ScBiTi2O6 (R3)

ScBiTi2O6 was derived from ScBiFe2O6 (R3; itself made from BiFeO3 by substitution) by replacing Fe by Ti.

PBE: plane-wave DFT (VASP), gave the structure
MACE-MPA-0: machine-learned potential, relaxed for itself

Computing times, on virtual CPUs of a shared Intel Xeon (Granite Rapids) server
Method | k-points | One run
PBE (VASP) | 7×7×7 | not given
r2SCAN+rVV10 (our DFT code) | 7×7×7 | 2.1 min on 4 CPUs
HSE06 (our DFT code) | 4×4×4 | 2.3 min on 8 CPUs
MACE-MPA-0 | n/a | under 1 s on 1 CPU
One run is the wall time to compute the 10-atom cell from scratch, at fixed geometry with those k-points, plus any analysis of its bands, orbitals and charges, which differs between methods.

A machine-learned potential finds that this structure, once disturbed, distorts and gains at least 9 meV per atom. Bulk ScBiTi2O6 was computed with parallel spins. At its relaxed geometry under PBE, one antiparallel start ends about 100 meV per magnetic atom higher, and no other order was tried.

Formation energy (eV/atom): PBE gives −2.553
Spin moment per atom (μB): PBE gives 0.20
Volume per atom (Å³): PBE gives 12.16, MACE-MPA-0 gives 12.06
Bulk modulus (GPa): MACE-MPA-0 gives 156

It has no band gap in PBE, and the states at the Fermi level are mainly Ti d.

At 0 K, MACE-MPA-0 finds it unstable, with imaginary vibration in a supercell of 80 atoms (down to 29i cm⁻¹).

The crystal is trigonal (R3). Its primitive cell in JSON:
{"lattice_angstrom": [[2.7202, 1.5705, 4.7423], [-2.7202, 1.5705, 4.7423], [0.0, -3.141, 4.7423]], "species": ["O", "O", "O", "O", "O", "O", "Sc", "Ti", "Ti", "Bi"], "fractional": [[0.0402, 0.8797, 0.4349], [0.8797, 0.4349, 0.0402], [0.4349, 0.0402, 0.8797], [0.5935, 0.9401, 0.3309], [0.9401, 0.3309, 0.5935], [0.3309, 0.5935, 0.9401], [0.0087, 0.0087, 0.0087], [0.2167, 0.2167, 0.2167], [0.7141, 0.7141, 0.7141], [0.4952, 0.4952, 0.4952]]}